Hexagonal Sc3GaO from first principles

The starting structure is a calculated one from the Alexandria database (agm003131235).

How was it computed?
The DFT code relaxed the cell in r2SCAN, with the DFT code's soft PAW datasets, plane waves to 500 eV, Gaussian smearing of 0.1 eV. A copy was also relaxed with the hybrid HSE06.

Computing times, on virtual CPUs of a shared Intel Xeon server
Method | k-points | One run
r2SCAN | 6×6×6 | 69 s on 1 CPU
r2SCAN+D3(BJ) | 6×6×6 | 42 s on 1 CPU
HSE06 | 6×6×6 | 1.9 min on 6 CPUs
HSE12s | 6×6×6 | 2 min on 6 CPUs
One run is the wall time to compute the 10-atom cell from scratch, at fixed geometry with those k-points, plus any analysis of its bands, orbitals and charges, which differs between methods.

The resistivity is only the part that phonons cause in a perfect, ordered crystal, by the Boltzmann equation with harmonic phonons and no thermal expansion. In tests, half of 74 compounds measured 1.1 to 2 times r2SCAN's value, or 1.2 to 2.1 times PBEsol's, in part from their defects. A quarter measured more, carbides often several times as much, and a few about a third less than was computed. Oxides are less sure: in IrO₂, both functionals give only about a quarter of a clean crystal's value. With a mean free path under about 3 nm a real metal's resistivity begins to saturate. That is left out, and may be why PBEsol puts titanium's and vanadium's about 25% high. Vanadium's is 60% high in r2SCAN, which makes its coupling too strong. The mean over directions is the inverse of the mean conductivity, and is near a polycrystal's value. HSE06 tends to make a metal's bands too wide and its moments too large, so a GGA is often nearer to measurement.

Where are the atoms?
The crystal is hexagonal (P63/mmc). Its primitive cell in POSCAR format:
Sc3GaO
1.0
6.1256 0 0
-3.0628 5.305 0
0 0 5.1004
O Sc Ga
2 6 2
Direct
0 0 0
0 0 0.5
0.8312 0.6624 0.25
0.1688 0.3376 0.75
0.1688 0.8312 0.75
0.8312 0.1688 0.25
0.3376 0.1688 0.25
0.6624 0.8312 0.75
0.3333 0.6667 0.25
0.6667 0.3333 0.75

What does the calculation predict?
Property | Method and value
Formation energy (eV/atom) | r2SCAN gives −1.614, HSE06 gives −1.530
Volume per atom (Å³) | r2SCAN gives 16.57, HSE06 gives 16.66
Resistivity from phonons at 300 K (mean over directions), in μΩ cm | r2SCAN gives 120

It has no band gap in r2SCAN, and the states at the Fermi level are mainly Sc d. It has none in HSE06 or HSE12s either.

What is known of its stability?
At 0 K, r2SCAN finds no imaginary vibration in a supercell of 80 atoms.